Relaxed structures: NaBa4CuC2O10

In NaBa4CuC2O10 at 12 GPa, every Cu atom was replaced by Ag or Au. Each began in the structure of NaBa4CuC2O10, and the atoms and the lattice relaxed at 12 GPa within its symmetry.

NaBa4CuC2O10 (I-42m), at 12 GPa, relaxed in LDA (GPAW):
{"group": "I-42m", "cell": {"a": 5.534, "c": 14.617}, "sites": [["Ba", "8h", 0, 0.5, 0.12], ["C", "4e", 0, 0, 0.2315], ["Cu", "2b", 0, 0, 0.5], ["Na", "2a", 0, 0, 0], ["O", "4e", 0, 0, 0.1439], ["O", "8i", 0.1434, 0.1434, 0.2729], ["O", "8i", 0.2284, 0.2284, 0.5025]]}

NaBa4CuC2O10 (I-42m), at 12 GPa, relaxed in mBEEF (VASP):
{"group": "I-42m", "cell": {"a": 5.644, "c": 14.835}, "sites": [["Ba", "8h", 0, 0.5, 0.1186], ["C", "4e", 0, 0, 0.2324], ["Cu", "2b", 0, 0, 0.5], ["Na", "2a", 0, 0, 0], ["O", "4e", 0, 0, 0.1459], ["O", "8i", 0.1403, 0.1403, 0.2736], ["O", "8i", 0.2272, 0.2272, 0.5029]]}

NaBa4CuC2O10 (I-42m), at 12 GPa, relaxed in r2SCAN+rVV10 (our DFT code):
{"group": "I-42m", "cell": {"a": 5.59, "c": 14.73}, "sites": [["Ba", "8h", 0, 0.5, 0.1197], ["C", "4e", 0, 0, 0.2312], ["Cu", "2b", 0, 0, 0.5], ["Na", "2a", 0, 0, 0], ["O", "4e", 0, 0, 0.1442], ["O", "8i", 0.1421, 0.1421, 0.2725], ["O", "8i", 0.2272, 0.2272, 0.5022]]}

NaBa4CuC2O10 (I-42m), at 12 GPa, relaxed in HSE06 (our DFT code):
{"group": "I-42m", "cell": {"a": 5.616, "c": 14.757}, "sites": [["Ba", "8h", 0, 0.5, 0.1187], ["C", "4e", 0, 0, 0.2325], ["Cu", "2b", 0, 0, 0.5], ["Na", "2a", 0, 0, 0], ["O", "4e", 0, 0, 0.146], ["O", "8i", 0.1406, 0.1406, 0.2737], ["O", "8i", 0.2258, 0.2258, 0.5024]]}

NaBa4AgC2O10 (I-42m), at 12 GPa, relaxed in r2SCAN (our DFT code):
{"group": "I-42m", "cell": {"a": 5.728, "c": 14.617}, "sites": [["Ag", "2b", 0, 0, 0.5], ["Ba", "8h", 0, 0.5, 0.12], ["C", "4e", 0, 0, 0.2339], ["Na", "2a", 0, 0, 0], ["O", "4e", 0, 0, 0.1467], ["O", "8i", 0.1387, 0.1387, 0.2762], ["O", "8i", 0.2393, 0.2393, 0.5024]]}

NaBa4AgC2O10 (I-42m), at 12 GPa, relaxed in PBEsol (our DFT code):
{"group": "I-42m", "cell": {"a": 5.686, "c": 14.511}, "sites": [["Ag", "2b", 0, 0, 0.5], ["Ba", "8h", 0, 0.5, 0.1199], ["C", "4e", 0, 0, 0.2349], ["Na", "2a", 0, 0, 0], ["O", "4e", 0, 0, 0.1468], ["O", "8i", 0.1403, 0.1403, 0.2775], ["O", "8i", 0.2396, 0.2396, 0.5026]]}

NaBa4AgC2O10 (I-42m), at 12 GPa, relaxed in r2SCAN+rVV10 (our DFT code):
{"group": "I-42m", "cell": {"a": 5.706, "c": 14.552}, "sites": [["Ag", "2b", 0, 0, 0.5], ["Ba", "8h", 0, 0.5, 0.1203], ["C", "4e", 0, 0, 0.2338], ["Na", "2a", 0, 0, 0], ["O", "4e", 0, 0, 0.1462], ["O", "8i", 0.1393, 0.1393, 0.2762], ["O", "8i", 0.2397, 0.2397, 0.5023]]}

NaBa4AgC2O10 (I-42m), at 12 GPa, relaxed in HSE06 (our DFT code):
{"group": "I-42m", "cell": {"a": 5.726, "c": 14.616}, "sites": [["Ag", "2b", 0, 0, 0.5], ["Ba", "8h", 0, 0.5, 0.1193], ["C", "4e", 0, 0, 0.2349], ["Na", "2a", 0, 0, 0], ["O", "4e", 0, 0, 0.148], ["O", "8i", 0.138, 0.138, 0.2771], ["O", "8i", 0.2379, 0.2379, 0.5025]]}

NaBa4AuC2O10 (I-42m), at 12 GPa, relaxed in r2SCAN (our DFT code):
{"group": "I-42m", "cell": {"a": 5.73, "c": 14.667}, "sites": [["Au", "2b", 0, 0, 0.5], ["Ba", "8h", 0, 0.5, 0.1204], ["C", "4e", 0, 0, 0.2334], ["Na", "2a", 0, 0, 0], ["O", "4e", 0, 0, 0.1465], ["O", "8i", 0.1389, 0.1389, 0.2754], ["O", "8i", 0.2409, 0.2409, 0.5017]]}

NaBa4AuC2O10 (I-42m), at 12 GPa, relaxed in PBEsol (our DFT code):
{"group": "I-42m", "cell": {"a": 5.689, "c": 14.552}, "sites": [["Au", "2b", 0, 0, 0.5], ["Ba", "8h", 0, 0.5, 0.1202], ["C", "4e", 0, 0, 0.2345], ["Na", "2a", 0, 0, 0], ["O", "4e", 0, 0, 0.1466], ["O", "8i", 0.1404, 0.1404, 0.2769], ["O", "8i", 0.2414, 0.2414, 0.5019]]}

NaBa4AuC2O10 (I-42m), at 12 GPa, relaxed in LDA (GPAW):
{"group": "I-42m", "cell": {"a": 5.667, "c": 14.456}, "sites": [["Au", "2b", 0, 0, 0.5], ["Ba", "8h", 0, 0.5, 0.1209], ["C", "4e", 0, 0, 0.234], ["Na", "2a", 0, 0, 0], ["O", "4e", 0, 0, 0.146], ["O", "8i", 0.1404, 0.1404, 0.2764], ["O", "8i", 0.2434, 0.2434, 0.5021]]}

NaBa4AuC2O10 (I-42m), at 12 GPa, relaxed in mBEEF (VASP):
{"group": "I-42m", "cell": {"a": 5.744, "c": 14.769}, "sites": [["Au", "2b", 0, 0, 0.5], ["Ba", "8h", 0, 0.5, 0.1195], ["C", "4e", 0, 0, 0.234], ["Na", "2a", 0, 0, 0], ["O", "4e", 0, 0, 0.1475], ["O", "8i", 0.1382, 0.1382, 0.2756], ["O", "8i", 0.2397, 0.2397, 0.5022]]}

NaBa4AuC2O10 (I-42m), at 12 GPa, relaxed in r2SCAN+rVV10 (our DFT code):
{"group": "I-42m", "cell": {"a": 5.708, "c": 14.598}, "sites": [["Au", "2b", 0, 0, 0.5], ["Ba", "8h", 0, 0.5, 0.1206], ["C", "4e", 0, 0, 0.2333], ["Na", "2a", 0, 0, 0], ["O", "4e", 0, 0, 0.146], ["O", "8i", 0.1395, 0.1395, 0.2754], ["O", "8i", 0.2413, 0.2413, 0.5017]]}

NaBa4AuC2O10 (I-42m), at 12 GPa, relaxed in HSE06 (our DFT code):
{"group": "I-42m", "cell": {"a": 5.727, "c": 14.666}, "sites": [["Au", "2b", 0, 0, 0.5], ["Ba", "8h", 0, 0.5, 0.1196], ["C", "4e", 0, 0, 0.2344], ["Na", "2a", 0, 0, 0], ["O", "4e", 0, 0, 0.1478], ["O", "8i", 0.1382, 0.1382, 0.2763], ["O", "8i", 0.2396, 0.2396, 0.5019]]}
